Tetragonal LiSr2BiO from first principles

LiSr2BiO was derived from LiSr2AsO (P4/mmm) by replacing As by Bi.

How was it computed?
HSE06: hybrid DFT (VASP), gave the structure
r2SCAN: meta-GGA DFT (VASP), relaxed for itself
SevenNet-0+D3(BJ): machine-learned potential, relaxed for itself
SCAN: meta-GGA DFT (VASP), relaxed for itself

Computing times, on virtual CPUs of a shared Intel Xeon server
Method | k-points | One run
HSE06 (VASP) | 5×5×5 | 5.2 min on 12 CPUs
r2SCAN (VASP) | 6×6×7 | 1.7 min on 1 CPU
SCAN (VASP) | 6×6×7 | 2.4 min on 1 CPU
B1WC (VASP) | 3×3×4 | 1.7 min on 2 CPUs
SevenNet-0+D3(BJ) | n/a | under 1 s on 1 CPU
One run is the wall time to compute the 5-atom cell from scratch, at fixed geometry with those k-points, plus any analysis of its bands, orbitals and charges, which differs between methods. Semilocal runs correct the energies, forces and stresses of HSE06 (VASP) for a coarse k-mesh, and a single run's time leaves them out.

A machine-learned potential finds that this structure, once disturbed, distorts and gains at least 14 meV per atom. Spin-orbit coupling is left out of the properties listed below, though the crystal holds Bi. A review of the runs doubts the band gap from SCAN (VASP), as the pseudopotential, basis or grid may have caused an error.

Where are the atoms?
The crystal is tetragonal (P4/mmm). Its primitive cell in POSCAR format:
LiSr2BiO
1.0
5.1261 0 0
0 5.1261 0
0 0 4.5635
Li O Bi Sr
1 1 1 2
Direct
0 0 0
0 0 0.5
0.5 0.5 0
0 0.5 0.5
0.5 0 0.5

What does the calculation predict?
Property | HSE06 | r2SCAN | SevenNet-0+D3(BJ) | SCAN
Band gap (eV) | 0.45 | 0.28 | n/a | 0.02
Formation energy (eV/atom) | −1.632 | −1.748 | −1.618 | −1.715
Volume per atom (Å³) | 23.98 | 24.03 | 23.57 | 23.94
Bulk modulus (GPa) | n/a | n/a | 49 | n/a
Shear modulus (GPa) | n/a | n/a | 27 | n/a
Debye temperature from elasticity (K) | n/a | n/a | 249 | n/a

In HSE06 the valence edge is mainly Bi p; the conduction edge is mainly Sr d.

What is known of its stability?
At 0 K, PBEsol in the program VASP finds it unstable, with imaginary vibration at the zone centre (down to 168i cm⁻¹), though local-orbital PBEsol+D3(BJ) in the program SIESTA finds no imaginary vibration at the zone centre.